Relaxed structures: In3Sn3Se8

One point defect at a time was put into In3Sn3Se8: Sn-on-Se antisite (next to 2 In and 2 Sn); In vacancy (6-fold site); He interstitial. The perfect cell has 28 atoms. Its lattice was held, and the atoms relaxed.

In3Sn3Se8 (R-3m), relaxed in r2SCAN:
{"group": "R-3m", "cell": {"a": 8.146, "c": 21.099}, "sites": [["In", "3a", 0, 0, 0], ["In", "6c", 0, 0, 0.3691], ["Se", "6c", 0, 0, 0.2462], ["Se", "18h", 0.0174, 0.5087, 0.7469], ["Sn", "9d", 0, 0.5, 0.5]]}

In3Sn3Se8 (R-3m), relaxed in PBEsol:
{"group": "R-3m", "cell": {"a": 8.085, "c": 21.002}, "sites": [["In", "3a", 0, 0, 0], ["In", "6c", 0, 0, 0.3692], ["Se", "6c", 0, 0, 0.2456], ["Se", "18h", 0.0188, 0.5094, 0.7476], ["Sn", "9d", 0, 0.5, 0.5]]}

A neutral Sn-on-Se antisite (next to 2 In and 2 Sn) in In3Sn3Se8 (R-3m), 28-atom cell, relaxed in r2SCAN:
28
Lattice="-4.0728 7.0543 0 4.0728 7.0543 0 0 -4.7029 -14.0662" pbc="T T T"
In -3.992 2.305 -14.021
In 0.105 -0.061 -13.081
Se 0.268 4.548 -12.615
Se 0.184 -2.588 -12.27
Se 2.333 1.135 -12.27
Se -2.068 1.194 -12.276
Sn -1.727 3.53 -10.632
Sn 2.161 3.455 -10.59
Sn 0.152 6.785 -10.632
Se 0.266 9.252 -9.207
Se -2 5.858 -8.627
Se 0.17 2.34 -8.507
Se 2.131 5.738 -8.507
In 0.049 -0.028 -7.514
Sn 1.538 3.815 -6.737
In -0.061 9.441 -6.638
In -0.867 5.203 -6.428
Se -2.409 3.559 -5.077
Se -0.214 7.361 -5.077
Se 0.008 -0.005 -4.929
Sn -0.026 2.475 -3.61
Sn 1.916 5.839 -3.61
Sn -2.001 5.858 -3.135
Se 2.272 8.094 -1.953
Se -2.248 8.242 -1.714
Se -0.117 11.935 -1.714
Se 0.022 4.69 -1.539
In 0.081 9.359 -1.05

A neutral Sn-on-Se antisite (next to 2 In and 2 Sn) in In3Sn3Se8 (R-3m), 28-atom cell, relaxed in PBEsol:
28
Lattice="-4.0423 7.0015 0 4.0423 7.0015 0 0 -4.6676 -14.0013" pbc="T T T"
In -4 2.31 -13.972
In 0.117 -0.067 -13.023
Se 0.299 4.495 -12.553
Se 0.173 -2.577 -12.182
Se 2.319 1.138 -12.182
Se -2.066 1.193 -12.246
Sn -1.677 3.506 -10.612
Sn 0.168 6.701 -10.612
Sn 2.123 3.442 -10.462
Se 0.272 9.178 -9.186
Se -1.982 5.812 -8.638
Se 0.133 2.375 -8.415
Se 2.052 5.699 -8.415
In 0.048 -0.028 -7.495
Sn 1.546 3.775 -6.593
In -0.018 9.346 -6.624
In -0.879 5.175 -6.415
Se -2.402 3.556 -5.01
Se -0.238 7.304 -5.01
Se 0.032 -0.018 -4.909
Sn -0.001 2.486 -3.644
Sn 1.889 5.759 -3.644
Sn -1.985 5.814 -3.112
Se 2.277 8.021 -1.983
Se -2.247 8.201 -1.724
Se -0.141 11.848 -1.724
Se 0.049 4.64 -1.565
In 0.098 9.278 -1.07

A neutral In vacancy (6-fold site) in In3Sn3Se8 (R-3m), 28-atom cell, relaxed in r2SCAN:
{"group": "R-3m", "cell": {"a": 8.146, "c": 42.199}, "sites": [["In", "3b", 0, 0, 0.5], ["In", "6c", 0, 0, 0.1834], ["In", "6c", 0, 0, 0.3043], ["Se", "6c", 0, 0, 0.1201], ["Se", "6c", 0, 0, 0.3728], ["Se", "18h", 0.0184, 0.5092, 0.1258], ["Se", "18h", 0.0275, 0.5138, 0.626], ["Sn", "18h", 0.0016, 0.5008, 0.2533]]}

A neutral In vacancy (6-fold site) in In3Sn3Se8 (R-3m), 28-atom cell, relaxed in PBEsol:
{"group": "R-3m", "cell": {"a": 8.085, "c": 42.004}, "sites": [["In", "3b", 0, 0, 0.5], ["In", "6c", 0, 0, 0.1836], ["In", "6c", 0, 0, 0.3047], ["Se", "6c", 0, 0, 0.1199], ["Se", "6c", 0, 0, 0.3728], ["Se", "18h", 0.0202, 0.5101, 0.1251], ["Se", "18h", 0.0321, 0.516, 0.6272], ["Sn", "18h", 0.0011, 0.5006, 0.2535]]}

A neutral He interstitial in In3Sn3Se8 (R-3m), 28-atom cell, relaxed in r2SCAN:
{"group": "C2", "cell": {"a": 14.109, "b": 8.146, "c": 14.832, "beta": 108.49}, "sites": [["He", "2b", 0, 0.2485, 0.5], ["In", "4c", 0.0654, 0.7488, 0.1962], ["In", "4c", 0.0663, 0.249, 0.699], ["In", "4c", 0.2497, 0.2485, 0.2491], ["Se", "4c", 0.1267, 0.7482, 0.3802], ["Se", "4c", 0.1275, 0.2497, 0.8825], ["Se", "4c", 0.1302, 0.486, 0.1283], ["Se", "4c", 0.1304, 0.0114, 0.1283], ["Se", "4c", 0.1317, 0.249, 0.3677], ["Se", "4c", 0.1319, 0.5126, 0.6321], ["Se", "4c", 0.1321, 0.9852, 0.6325], ["Se", "4c", 0.1324, 0.7485, 0.8718], ["Sn", "2a", 0, 0.2486, 0], ["Sn", "2b", 0, 0.7492, 0.5], ["Sn", "4c", 0.2497, 0.9991, 0.9995], ["Sn", "4c", 0.2498, 0.9986, 0.4999]]}
